Relaxed structures: MgB2

In MgB2, every Mg atom was replaced by Y, Zr or Hf. Each began in the structure of MgB2, and the atoms and the lattice relaxed within its symmetry.

YB2 (P6/mmm), held on the lattice of MgB2, relaxed in PBE (VASP):
{"group": "P6/mmm", "cell": {"a": 3.071, "c": 3.529}, "sites": [["B", "2d", "1/3", "2/3", 0.5], ["Y", "1a", 0, 0, 0]]}
